Relaxed structures from a DFT study of interstitial N in MgAl2O4 (Fd-3m)

They can include metastable forms and reference structures, such as a clean host or a free molecule. Learned potentials proposed many of the starting structures, and made any amorphous part.

A periodic cell (Al24Mg12NO48, charge -3), relaxed in r2SCAN:
85
Lattice="-8.0847 -4.0424 4.0424 -4.0424 4.0424 8.0847 -4.0424 8.0847 -4.0424" pbc="T T T"
Al -4.023 6.077 -2.06
O -5.928 6.135 -1.984
O -5.928 7.94 -0.165
Al -2.112 1.942 -0.091
O -9.97 3.963 -0.102
O -4.129 6.168 -0.148
Al -8.037 4.05 -0.005
O -6.113 4.166 0.046
Al -6.047 6.063 -0.043
O -3.959 1.87 0.068
O -7.93 5.922 0.14
Mg -7.15 9.11 0.891
Mg -11.079 5.277 0.982
Mg -7.09 1.066 1.093
O -2.055 1.784 1.726
O -3.892 0.029 1.853
Al -1.991 -0.047 1.916
O -10.203 1.933 1.89
O -7.79 4.041 1.911
Al -5.921 4.042 1.948
O -6.106 5.92 1.906
O -5.861 2.193 2.085
O -12.202 3.922 2.065
O -4.107 4.051 2.089
Al -7.999 5.951 2.091
O -8.186 -0.109 2.206
Al -3.971 1.888 2.18
O -7.988 7.832 2.238
O -9.754 5.63 2.311
Mg -9.145 3.159 2.979
Mg -5.054 7.087 3.023
Mg -5.108 -0.855 3.254
O -3.194 2.499 3.699
O -8.41 -2.105 3.819
O -10.102 -0.158 3.845
O -9.959 7.925 3.785
Al -6.195 2.132 4.016
O -5.82 3.906 3.959
Al -12.138 4.05 4.006
Al -3.863 4.121 3.994
Al -10.086 6.029 4.01
O -8.114 6.13 4.048
O -8.003 1.892 4.102
O -12.034 5.965 4.105
Al -8.039 8.025 4.056
O -7.959 9.977 4.102
Al -8.234 -0.175 4.202
N -4.972 0.897 4.204
O -10.268 4.084 4.245
O -6.116 8.223 4.173
O -6.63 -0.839 4.702
Mg -11.121 9.069 4.922
Mg -11.022 1.044 5.04
Mg -7.035 4.955 5.074
Al -5.69 0.216 5.789
O -3.894 4.148 5.914
O -10.239 5.988 5.927
O -7.973 8.213 5.92
O -8.56 0.214 5.954
O -12.077 4.208 5.956
Al -12.155 6.092 6.027
O -6.378 1.933 6.069
Al -8.231 1.98 6.107
Al -10.164 4.082 6.095
O -5.999 6.189 6.076
O -10.122 2.252 6.248
O -8.264 3.936 6.158
O -14.036 6.204 6.171
O -12.192 7.996 6.176
Mg -5.035 3.018 7.006
Mg -9.063 7.063 7.042
Mg -9.393 -1.07 7.15
O -8.247 2.195 8
O -10.032 4.021 8.013
O -12.216 6.19 7.97
Al -8.1 4.04 8.076
O -6.226 4.062 8.071
Al -14.136 6.092 8.055
O -12.013 1.981 8.232
Al -10.104 2.149 8.186
O -10.051 0.366 8.32
Al -10.071 0.09 10.138
Al -12.149 2.022 10.117
O -10.243 2.033 10.111
Al -14.131 4.051 10.09

A periodic cell (Al24Mg12NO48, charge -1), relaxed in r2SCAN:
85
Lattice="-8.0847 -4.0424 4.0424 -4.0424 4.0424 8.0847 -4.0424 8.0847 -4.0424" pbc="T T T"
O -5.95 6.219 -1.97
Al -4.002 6.167 -2.018
O -4.139 6.238 -0.153
O -5.991 7.987 -0.153
O -10.014 3.973 -0.132
Al -8.073 4.026 -0.064
Al -6.029 6.028 -0.114
Al -2.025 2.041 -0.012
O -6.163 4.096 -0.023
O -7.972 5.956 0.023
O -3.942 1.91 0.076
Mg -7.113 1.032 0.967
Mg -11.083 5.098 1.029
Mg -7.093 9.079 1.01
O -6.047 5.896 1.686
O -7.95 4.127 1.808
O -3.949 0.112 1.876
O -2.149 1.925 1.885
O -10.18 2.015 1.918
Al -6.056 4.023 1.942
Al -8.014 6.073 1.893
Al -2.034 0.028 1.994
Al -10.114 0.065 2.039
Al -4.058 2.018 1.986
O -8.191 -0.084 2.136
O -5.96 2.108 2.098
O -4.152 3.909 2.1
O -12.252 4.004 2.116
Al -10.102 8.099 2.051
O -9.919 6.167 2.184
O -8.199 7.98 2.172
Mg -5.08 -0.993 2.992
Mg -9.062 3.115 3.049
Mg -5.257 7.009 3.065
O -7.335 5.983 3.539
O -8.183 -1.897 3.94
O -9.989 -0.087 3.946
O -4.145 2.101 3.903
O -5.933 3.866 3.917
O -10.101 8.074 3.916
Al -8.088 0.01 4.04
Al -6.061 2.009 4.025
Al -4.068 4.031 4.019
O -7.978 1.916 4.143
Al -12.176 4.059 4.058
O -12.071 5.959 4.149
Al -10.164 6.088 4.098
Al -8.138 8.157 4.143
O -6.169 0.1 4.165
O -10.27 4.156 4.171
O -6.19 8.283 4.204
O -7.984 10.055 4.164
N -8.371 6.341 4.553
Mg -11.171 1.033 5.014
Mg -7.012 4.978 5.143
Mg -11.175 9.135 5.073
O -7.983 0.104 5.943
O -6.184 1.92 5.941
O -3.963 4.163 5.941
O -12.126 4.119 5.969
O -10.372 5.93 6.021
Al -8.111 2.011 6.059
Al -10.173 4.038 6.064
Al -12.21 6.038 6.071
O -12.295 7.975 6.136
O -7.947 8.385 6.077
O -10.035 2.118 6.159
O -8.23 3.886 6.181
O -14.099 6.191 6.171
O -5.932 6.207 6.197
Mg -9.029 7.012 6.895
Mg -9.125 -0.995 7.062
Mg -5.068 3.036 7.069
O -8.246 2.13 7.973
O -10.034 3.927 7.966
O -12.291 6.184 7.957
Al -10.158 2.026 8.059
Al -8.115 4.042 8.063
Al -14.166 6.108 8.1
O -10.255 0.114 8.18
O -12.065 1.913 8.176
O -6.191 4.166 8.167
O -10.25 1.924 9.973
Al -10.145 0.013 10.094
Al -12.147 2.043 10.095

A periodic cell (Al24Mg12NO48, charge +1, atomic moments summing to 1.5 μB), relaxed in r2SCAN:
85
Lattice="-8.0847 -4.0424 4.0424 -4.0424 4.0424 8.0847 -4.0424 8.0847 -4.0424" pbc="T T T"
Al -4.045 6.043 -2.008
Al -6.054 8.078 -1.986
O -5.947 6.158 -1.905
O -9.955 3.905 -0.107
O -4.126 6.162 -0.102
O -5.93 7.961 -0.08
Al -2.038 2.051 -0.006
Al -8.042 4.026 0.021
Al -6.022 6.051 -0.003
O -3.906 1.894 0.142
O -6.127 4.157 0.121
O -7.942 5.939 0.164
Mg -11.463 4.753 0.659
Mg -7.042 1.025 1.033
Mg -7.073 9.063 1.033
O -10.576 6.343 1.586
O -3.898 0.096 1.946
O -10.232 1.908 1.892
O -2.091 1.907 1.928
O -7.858 4.107 1.936
O -6.068 5.95 1.93
Al -5.971 4.021 2.02
O -8.214 -0.082 2.1
Al -3.993 2.007 2.057
O -5.897 2.134 2.127
Al -7.88 6.015 2.064
O -8.27 7.886 2.097
O -12.23 3.905 2.168
O -4.091 3.915 2.155
N -9.85 5.566 2.27
Mg -9.121 3.063 3.001
Mg -5.038 -1.016 3.078
Mg -4.998 7.077 3.083
O -8.255 -1.855 3.869
O -10.024 -0.082 3.909
O -5.907 3.943 3.939
O -10.027 7.887 3.855
Al -8.117 0.056 4.007
Al -6.067 2.059 4.008
O -4.134 2.125 3.969
O -8.164 6.164 3.959
Al -8.095 8.08 4.029
O -6.191 0.177 4.116
O -7.989 1.962 4.134
Al -12.102 4.027 4.08
Al -4 4.029 4.069
O -6.2 8.19 4.121
O -7.994 10.005 4.13
O -11.957 5.939 4.181
Al -10.058 6.015 4.245
O -10.186 4.108 4.263
Mg -11.092 1.024 5.082
Mg -7.05 5.015 5.072
Mg -11.092 9.065 5.051
O -8.013 0.185 5.933
O -6.193 1.962 5.931
O -8.002 8.19 5.923
Al -6.107 0.146 6.02
O -12.003 4.158 5.995
O -3.905 4.163 6.012
Al -6.079 8.085 6.045
Al -8.117 2.062 6.056
O -10.193 5.949 6.056
Al -12.127 6.052 6.102
Al -14.108 8.079 6.069
O -9.997 2.135 6.225
O -8.185 3.946 6.216
Al -10.104 4.02 6.153
O -14.028 6.158 6.176
O -5.973 6.188 6.15
O -12.203 7.961 6.193
Mg -5.084 3.024 7.039
Mg -9.044 -1.016 7.085
Mg -9.041 7.077 7.125
O -8.155 2.127 7.989
O -9.969 3.917 8.033
O -12.225 6.162 7.998
Al -10.066 2.008 8.129
Al -8.056 4.03 8.123
Al -14.132 6.042 8.078
O -10.177 0.096 8.225
O -11.981 1.893 8.218
O -6.112 4.164 8.218
O -10.195 1.908 10.032
Al -12.128 2.051 10.085

A periodic cell (Al24Mg12NO48, charge +3), relaxed in r2SCAN:
85
Lattice="-8.0847 -4.0424 4.0424 -4.0424 4.0424 8.0847 -4.0424 8.0847 -4.0424" pbc="T T T"
Al -2.036 4.015 -1.995
Al -4.034 6.063 -1.951
O -5.929 6.165 -1.867
Al -6.081 8.082 -1.923
O -4.093 6.193 -0.068
Al -2.059 2.059 0.026
Al -5.958 6.089 0.039
O -5.921 7.995 -0.033
O -3.902 1.873 0.141
Al -7.888 4.068 0.061
O -6.071 4.17 0.16
O -10.017 4.392 0.218
O -7.856 5.982 0.165
Mg -12.026 4.351 0.376
N -10.078 5.727 0.513
Mg -7.057 1.037 1.047
Mg -7.051 9.121 1.065
O -10.087 5.97 1.756
O -3.899 0.089 1.931
O -10.223 1.895 1.898
O -2.121 1.896 1.937
O -7.908 4.203 1.944
O -6.052 5.96 1.961
O -8.219 -0.097 2.108
Al -4.015 2.006 2.063
O -5.923 2.149 2.144
Al -5.973 4.039 2.067
Al -7.849 6.082 2.069
O -8.252 7.937 2.123
O -12.239 3.931 2.202
O -4.101 3.915 2.162
Mg -9.131 3.091 3.015
Mg -5.042 -1.004 3.062
Mg -4.962 7.066 3.085
O -8.19 -1.877 3.924
O -10.018 -0.109 3.933
O -8.275 6.15 3.89
O -10.044 7.915 3.865
Al -8.102 0.04 4.024
Al -6.09 2.04 4.013
O -4.146 2.139 3.996
O -5.921 3.943 3.975
Al -4.017 4.03 4.044
Al -8.131 8.069 4.043
O -6.187 0.159 4.129
O -8.018 1.941 4.13
Al -12.1 4.08 4.082
O -6.228 8.13 4.129
O -10.204 4.215 4.214
O -11.994 6.008 4.228
O -7.954 10.141 4.154
Al -10.118 6.072 4.278
Mg -11.086 1.013 5.095
Mg -7.089 5.052 5.057
Mg -11.114 9.102 5.082
O -7.983 0.1 5.928
O -6.247 1.904 5.902
O -8.004 8.204 5.914
Al -6.111 0.094 6.011
Al -8.129 2.037 6.045
O -12.014 4.216 6.024
Al -10.103 4.054 6.136
O -10.22 6.007 6.088
Al -12.134 6.097 6.142
O -10.003 2.154 6.209
O -8.188 3.95 6.21
O -3.865 4.175 6.153
O -5.963 6.167 6.189
O -14.06 6.277 6.311
O -12.256 8.028 6.291
Mg -5.165 2.943 6.922
Mg -9.065 -1.03 7.059
Mg -9.013 7.085 7.143
O -8.166 2.132 7.976
O -9.994 3.937 8.018
Al -10.084 2.034 8.102
Al -8.079 4.031 8.117
Al -14.131 5.883 8.131
O -12.302 6.264 8.073
O -10.199 0.087 8.202
O -11.998 1.866 8.24
O -6.011 4.152 8.226
Al -10.062 0.058 10.018
O -10.181 1.921 9.985
Al -12.115 2.066 10.096

A periodic cell (Al24Mg12NO48, charge -2, atomic moments summing to 0.8 μB), relaxed in r2SCAN:
85
Lattice="-8.0847 -4.0424 4.0424 -4.0424 4.0424 8.0847 -4.0424 8.0847 -4.0424" pbc="T T T"
Al -4.015 6.101 -2.051
O -5.926 6.168 -1.958
O -5.923 7.965 -0.157
Al -2.096 1.954 -0.091
O -9.975 3.973 -0.099
O -4.132 6.197 -0.147
Al -8.058 4.063 0
Al -6.046 6.075 -0.028
O -3.96 1.887 0.063
O -6.141 4.162 0.075
O -7.928 5.938 0.141
Mg -11.059 5.289 0.956
Mg -7.139 9.054 0.953
Mg -7.08 1.035 1.062
O -3.897 0.073 1.832
O -2.085 1.843 1.755
Al -1.999 -0.014 1.938
O -10.196 1.937 1.91
O -7.88 4.107 1.941
O -6.107 5.921 1.918
Al -9.831 8.107 1.872
Al -10.09 0.012 2.014
Al -3.977 1.982 2.041
Al -5.975 4.039 1.974
O -5.894 2.173 2.113
O -12.197 3.965 2.074
O -4.129 4.003 2.063
Al -7.999 6.007 2.099
O -8.201 -0.115 2.169
O -9.833 6.032 2.259
O -7.975 7.868 2.289
Mg -9.095 3.055 3.034
Mg -5.054 7.102 3.029
Mg -5.049 -0.908 3.13
O -3.48 2.389 3.749
O -8.393 -2.081 3.841
O -10.075 -0.135 3.877
O -9.941 7.971 3.894
Al -6.164 2.092 4.046
O -5.854 3.891 3.957
Al -12.125 4.072 4.001
Al -3.921 4.098 3.999
Al -10.08 6.071 4.048
O -8.136 6.13 4.046
Al -8.218 -0.139 4.149
O -7.974 1.838 4.123
O -12.026 5.975 4.132
Al -8.034 8.052 4.092
O -7.948 10.002 4.134
N -4.989 0.757 4.233
O -10.226 4.14 4.175
O -6.114 8.228 4.188
O -6.561 -0.72 4.424
Mg -11.083 1.044 5.022
Mg -11.114 9.093 4.98
Mg -7.04 4.969 5.075
O -3.913 4.147 5.919
O -12.042 4.185 5.943
O -10.232 5.972 5.947
O -8.331 0.132 5.984
O -6.316 1.894 6.049
Al -12.144 6.085 6.045
O -7.964 8.224 5.952
Al -8.169 1.943 6.115
Al -10.133 4.059 6.066
O -5.997 6.189 6.093
O -10.07 2.194 6.192
O -8.237 3.908 6.151
O -14.036 6.195 6.174
O -12.21 7.995 6.176
Mg -5.037 3.009 7.031
Mg -9.081 7.08 7.047
Mg -9.323 -1.08 7.138
O -8.24 2.161 7.998
O -10.026 3.982 7.982
O -12.221 6.196 7.98
Al -10.107 2.099 8.138
Al -8.099 4.026 8.062
O -6.22 4.085 8.09
Al -14.137 6.096 8.075
O -12.019 1.95 8.203
O -10.117 0.28 8.256
O -10.232 1.98 10.044
Al -10.087 0.058 10.117
Al -12.144 2.02 10.111

A periodic cell (Al24Mg12NO48, atomic moments summing to 0.8 μB), relaxed in r2SCAN:
85
Lattice="-8.0847 -4.0424 4.0424 -4.0424 4.0424 8.0847 -4.0424 8.0847 -4.0424" pbc="T T T"
Al -4.02 6.146 -2.022
O -5.948 6.209 -1.964
O -4.145 6.21 -0.151
O -10.01 3.97 -0.127
Al -8.08 4.028 -0.061
Al -6.04 6.043 -0.091
O -5.987 7.981 -0.148
Al -2.022 2.05 -0.007
O -6.17 4.12 0.012
O -7.982 5.961 0.019
O -3.94 1.916 0.078
Mg -7.097 1.032 0.972
Mg -11.092 5.095 1.024
Mg -7.091 9.084 1.002
O -6.106 5.932 1.746
O -7.964 4.143 1.83
O -3.942 0.117 1.875
O -2.147 1.925 1.883
O -10.201 1.973 1.91
Al -8.044 6.063 1.862
Al -10.106 0.049 2.026
Al -2.033 0.026 1.993
Al -4.054 2.023 1.989
Al -6.055 4.03 1.953
O -8.189 -0.077 2.127
O -5.959 2.119 2.101
O -4.157 3.922 2.1
O -12.247 3.99 2.12
O -9.926 6.172 2.192
O -8.187 7.962 2.182
Mg -5.079 -0.986 2.978
Mg -9.078 3.086 3.04
Mg -5.163 7.044 3.036
O -7.485 5.946 3.621
O -8.181 -1.889 3.939
O -9.994 -0.08 3.934
O -4.146 2.113 3.906
O -5.936 3.885 3.904
O -10.04 8.047 3.923
Al -8.087 0.013 4.035
Al -6.058 2.012 4.019
Al -4.057 4.039 4.016
Al -12.174 4.053 4.044
O -7.974 1.916 4.145
O -12.091 5.969 4.14
Al -10.236 6.107 4.084
Al -8.131 8.219 4.089
O -6.161 0.103 4.163
O -10.259 4.175 4.157
O -6.211 8.248 4.166
O -7.981 10.068 4.156
N -8.402 6.209 4.605
Mg -11.154 1.03 5.025
Mg -11.164 9.128 5.068
Mg -6.918 4.92 5.22
O -6.173 1.926 5.944
O -12.098 4.132 5.947
O -3.967 4.174 5.935
O -7.972 0.105 5.951
O -10.366 5.946 6.009
O -7.974 8.318 5.991
Al -6.064 0.019 6.071
Al -8.108 2.012 6.06
Al -10.159 4.044 6.059
Al -12.213 6.045 6.07
O -12.286 7.973 6.138
O -10.026 2.126 6.157
O -8.226 3.892 6.177
O -14.098 6.189 6.172
O -5.922 6.221 6.194
Mg -9.062 7.027 6.955
Mg -9.144 -0.985 7.052
Mg -5.059 3.051 7.068
O -8.23 2.129 7.969
O -10.026 3.932 7.961
O -12.287 6.179 7.962
Al -10.143 2.03 8.06
Al -8.111 4.045 8.067
Al -14.162 6.107 8.092
O -10.251 0.121 8.182
O -12.054 1.921 8.176
O -6.189 4.174 8.158
O -10.242 1.924 9.971
Al -10.142 0.016 10.093
Al -12.13 2.052 10.097

A periodic cell (Al24Mg12NO48, charge +2, atomic moments summing to 0.8 μB), relaxed in r2SCAN:
85
Lattice="-8.0847 -4.0424 4.0424 -4.0424 4.0424 8.0847 -4.0424 8.0847 -4.0424" pbc="T T T"
Al -2.052 4.033 -2.006
Al -4.038 6.075 -1.97
O -5.926 6.174 -1.88
Al -6.082 8.085 -1.942
O -4.106 6.201 -0.077
Al -2.079 2.071 0.007
Al -5.972 6.085 0.04
O -5.916 8.004 -0.048
O -3.922 1.874 0.14
Al -7.924 4.078 0.066
O -7.816 5.983 0.148
O -6.074 4.158 0.159
O -9.902 4.278 0.218
Mg -11.929 4.45 0.393
N -10.123 5.685 0.555
Mg -7.053 1.036 1.05
Mg -7.037 9.124 1.067
O -3.914 0.081 1.939
O -10.224 1.907 1.904
O -2.141 1.903 1.936
O -9.902 6.002 1.859
O -7.87 4.176 1.962
O -6.069 5.961 1.969
Al -7.91 6.074 2.048
O -8.231 -0.085 2.104
Al -4.024 2 2.069
Al -5.983 4.042 2.07
O -8.219 7.973 2.133
O -5.92 2.14 2.157
O -12.24 3.941 2.189
O -4.107 3.917 2.171
Mg -9.118 3.087 3.009
Mg -5.047 -1.044 3.1
Mg -4.982 7.076 3.085
O -8.312 -1.848 3.9
O -10.062 -0.078 3.919
O -8.255 6.163 3.904
O -10.037 7.916 3.862
Al -8.126 0.026 4.026
Al -6.087 2.027 4.028
O -4.142 2.135 4
O -5.915 3.93 3.992
Al -8.117 8.075 4.033
O -6.197 0.144 4.131
O -8.017 1.933 4.141
Al -4.02 4.029 4.055
Al -12.104 4.079 4.073
O -6.216 8.162 4.132
O -10.202 4.197 4.205
O -11.994 5.998 4.215
Al -10.11 6.06 4.217
O -7.949 10.138 4.157
Mg -7.101 5.045 5.043
Mg -11.111 1.025 5.095
Mg -11.099 9.097 5.077
O -7.986 0.094 5.931
O -6.236 1.888 5.919
O -8.014 8.219 5.908
Al -6.093 0.049 6.008
O -12.011 4.21 6.015
Al -8.123 2.022 6.055
Al -10.1 4.05 6.125
O -10.211 5.993 6.052
Al -12.12 6.1 6.134
O -10.007 2.146 6.212
O -8.186 3.937 6.208
O -3.87 4.185 6.16
O -6.007 6.188 6.153
O -14.05 6.28 6.301
O -12.238 8.022 6.265
Mg -5.156 2.947 6.956
Mg -9.073 -1.032 7.061
Mg -9.025 7.086 7.122
O -8.171 2.126 7.984
O -9.997 3.936 8.014
Al -10.09 2.036 8.108
Al -8.079 4.026 8.12
Al -14.124 5.929 8.136
O -12.276 6.245 8.056
O -10.204 0.091 8.213
O -12.006 1.872 8.242
O -6.041 4.155 8.224
Al -10.055 0.061 10.042
O -10.197 1.924 9.991
Al -12.149 2.075 10.104

A periodic cell (Al24Mg12NO48, charge +2, atomic moments summing to 0.8 μB), relaxed in r2SCAN:
85
Lattice="-8.0847 -4.0424 4.0424 -4.0424 4.0424 8.0847 -4.0424 8.0847 -4.0424" pbc="T T T"
Al -4.052 6.067 -2.056
O -5.97 6.174 -1.94
Al -6.054 8.043 -1.923
O -4.155 6.175 -0.152
O -9.987 3.962 -0.134
O -5.92 7.923 -0.131
Al -2.044 2.254 -0.003
Al -8.089 4.051 -0.019
Al -6.048 6.018 -0.017
O -3.895 1.877 0.078
O -6.168 4.135 0.099
O -7.961 5.972 0.103
Mg -6.965 8.978 0.929
Mg -7.139 1.057 1.012
Mg -11.136 5.054 0.974
O -2.114 1.841 1.833
O -3.894 0.099 1.866
O -10.215 1.94 1.898
O -7.965 4.142 1.894
O -6.166 5.956 1.893
Al -10.109 0.054 1.996
Al -4.042 2.012 2.017
Al -6.066 4.044 2.008
Al -8.08 6.05 2.011
Al -10.144 8.041 2.031
O -8.208 -0.084 2.142
O -5.925 2.109 2.123
O -12.269 3.936 2.084
O -4.128 3.894 2.118
O -9.988 6.175 2.103
O -8.213 8.096 2.132
Mg -5.055 -0.995 3.036
Mg -9.108 3.056 3.022
Mg -5.068 7.091 3.024
O -8.247 -1.884 3.936
O -10.004 -0.003 3.937
O -5.941 3.93 3.916
O -8.185 6.179 3.905
O -10.01 7.965 3.919
Al -8.082 0.05 4.033
Al -6.096 2.042 4.005
O -4.144 2.128 4.028
Al -12.111 4.037 4.011
Al -4.031 4.089 4.007
Al -10.117 6.069 4.028
O -10.238 4.166 4.127
O -12.053 5.953 4.124
Al -8.085 8.07 4.068
O -6.17 8.207 4.148
O -6.175 0.145 4.169
O -7.976 1.95 4.151
O -7.969 9.988 4.156
Mg -11.133 9.114 5.004
Mg -11.162 1.062 5.056
Mg -7.07 5.046 5.064
O -7.992 0.138 5.944
O -12.067 4.173 5.917
O -3.858 4.206 5.912
O -10.244 5.963 5.929
O -6.215 1.937 5.978
Al -10.171 4.066 6.032
Al -12.146 6.082 6.031
O -7.973 8.197 5.955
Al -8.158 2.042 6.054
O -12.248 7.982 6.137
O -10.043 2.164 6.166
O -8.277 3.966 6.178
O -14.171 6.202 6.162
O -5.971 6.213 6.203
Mg -4.325 2.39 6.408
N -5.9 3.748 6.852
Mg -9.106 -1.008 7.041
Mg -9.106 7.067 7.041
O -12.266 6.186 7.928
O -8.246 2.18 7.962
O -6.229 3.894 8.029
O -10.103 3.965 7.967
Al -10.155 2.037 8.067
Al -8.303 4.065 8.082
Al -14.141 6.087 8.101
O -10.212 0.136 8.153
O -12.043 1.931 8.181
O -10.215 1.965 9.978
Al -10.065 0.068 10.084
Al -12.128 2.054 10.101

A periodic cell (Al24Mg12NO48, charge +2, atomic moments summing to 0.8 μB), relaxed in r2SCAN:
85
Lattice="-8.0847 -4.0424 4.0424 -4.0424 4.0424 8.0847 -4.0424 8.0847 -4.0424" pbc="T T T"
O -5.832 6.142 -2.184
Al -3.869 6.047 -1.842
O -9.97 3.876 -0.072
O -4.179 6.14 -0.057
O -5.97 7.891 -0.141
Al -2.034 2.078 0.003
Al -8.023 4.044 0.02
O -3.944 1.933 0.138
O -6.128 4.186 0.134
O -7.915 5.945 0.126
Al -6.043 6.051 0.224
Mg -11.122 5.029 0.994
Mg -7.065 9.064 1.044
Mg -7.008 0.983 1.062
O -3.888 0.099 1.925
O -10.173 1.922 1.884
O -2.129 1.955 1.931
O -7.936 4.124 1.92
Al -10.077 -0.03 2.035
Al -2.003 0.122 2.028
Al -4.039 2.026 2.047
O -6.166 5.942 2.032
Al -8.093 6.016 2.05
Al -10.094 8.03 2.014
O -8.192 -0.111 2.127
Al -6.041 4.011 2.093
O -9.977 6.105 2.121
O -5.929 2.121 2.169
O -12.23 3.888 2.158
O -4.145 3.929 2.177
O -8.184 7.938 2.175
Mg -5.011 -1.025 3.044
Mg -9.04 3.022 3.06
Mg -5.03 7.083 3.113
O -8.199 -1.904 3.946
O -9.993 -0.081 3.928
O -8.187 6.09 3.949
O -9.996 7.82 3.929
O -4.117 2.108 3.96
O -5.923 3.895 3.996
Al -10.108 5.965 4.035
Al -8.064 -0.009 4.057
Al -6.037 1.98 4.066
Al -12.13 4.037 4.081
Al -4.009 4.025 4.071
Al -8.094 7.933 4.071
O -6.156 0.071 4.159
O -7.956 1.883 4.166
O -10.231 4.087 4.16
O -12.034 5.923 4.165
O -6.228 8.254 4.154
O -8.297 9.982 4.288
N -9.66 10.08 4.546
Mg -11.315 8.863 4.861
Mg -11.098 0.979 5.113
Mg -7.061 5.025 5.072
O -6.166 1.855 5.948
O -10.198 5.91 5.95
O -7.959 0.088 5.984
O -12.029 4.125 5.971
O -3.892 4.152 5.979
O -7.955 8.204 5.978
Al -8.085 2 6.07
Al -10.093 4.008 6.088
Al -12.088 6.027 6.074
Al -14.139 8.067 6.099
O -9.991 2.117 6.192
O -8.17 3.91 6.191
O -14.029 6.137 6.234
O -5.945 6.174 6.167
O -12.226 7.93 6.223
Mg -5.232 3.207 6.901
Mg -9.095 -1.018 7.085
Mg -9.104 7.058 7.082
O -8.217 2.141 7.984
O -9.987 3.926 7.989
O -12.125 6.153 7.993
Al -10.1 2.019 8.112
Al -8.09 4.056 8.1
Al -13.931 6.05 8.104
O -10.172 0.098 8.236
O -11.995 1.898 8.229
O -6.171 4.262 8.206
O -10.189 1.896 10.037
Al -12.093 2.025 10.129

A periodic cell (Al24Mg12NO48, charge +1, atomic moments summing to 1.5 μB), relaxed in r2SCAN:
85
Lattice="-8.0847 -4.0424 4.0424 -4.0424 4.0424 8.0847 -4.0424 8.0847 -4.0424" pbc="T T T"
Al -3.968 6.053 -1.972
Al -5.949 8.057 -2.009
O -5.871 6.16 -1.886
O -9.98 3.948 -0.11
O -4.109 6.173 -0.055
O -5.889 7.995 -0.089
Al -1.92 2.006 -0.002
Al -8.074 4.082 0.009
Al -6.034 6.094 -0.008
O -3.804 1.895 0.107
O -7.949 5.996 0.097
O -6.158 4.166 0.159
Mg -11.057 5.06 1.05
Mg -7.053 9.107 0.999
N -5.735 1.553 1.663
O -3.781 0.067 1.923
O -10.156 1.907 1.947
O -1.998 1.91 1.934
O -7.998 4.252 1.928
O -6.169 6.02 1.903
Al -3.808 1.983 2.012
Al -8.091 6.121 2.019
Al -10.068 -0.007 2.068
O -4.209 3.86 2.108
Al -6.094 4.214 2.051
Al -10.072 8.095 2.078
O -8.16 -0.128 2.173
O -12.154 3.92 2.168
O -9.97 6.209 2.162
O -8.161 8.01 2.155
O -6.55 2.301 2.288
Mg -5.034 -0.964 3.011
Mg -5.056 7.069 3.009
Mg -9.035 3.036 3.055
O -8.119 -1.916 3.949
O -4.2 2.111 3.877
O -5.938 3.958 3.948
O -8.142 6.197 3.949
O -9.939 -0.124 3.97
Al -4.027 4.047 4.044
O -9.945 7.978 3.977
Al -8.038 0.005 4.08
Al -12.067 4.042 4.08
Al -10.049 6.072 4.082
Al -8.036 8.091 4.08
O -6.132 0.166 4.178
Al -6.073 2.061 4.238
O -10.161 4.153 4.187
O -11.957 5.948 4.191
O -6.082 8.208 4.187
O -7.914 9.985 4.195
O -7.969 1.925 4.257
Mg -11.085 0.978 5.078
Mg -7.056 5.079 5.098
Mg -11.054 9.102 5.091
O -3.905 4.139 5.938
O -7.918 0.105 5.992
O -6.128 1.925 6.047
O -11.958 4.169 6.031
O -10.158 5.957 5.993
O -7.916 8.184 5.995
Al -8.068 2.001 6.122
Al -10.036 4.031 6.065
Al -12.087 6.092 6.068
Al -14.117 8.084 6.068
O -9.964 2.101 6.192
O -8.134 3.914 6.202
O -14.016 6.181 6.173
O -5.89 6.163 6.189
O -12.21 7.992 6.176
Mg -9.004 -1.006 7.12
Mg -4.965 3.03 7.123
Mg -9.048 7.071 7.136
O -8.146 2.102 8.003
O -9.917 3.874 7.951
O -12.226 6.221 7.969
Al -10.054 1.989 8.086
Al -7.992 4.014 8.097
Al -14.122 6.088 8.102
O -10.212 0.088 8.176
O -11.989 1.934 8.188
O -6.075 4.147 8.216
Mg -11.421 4.707 8.739
O -10.183 1.907 9.988
Al -12.083 2.005 10.128
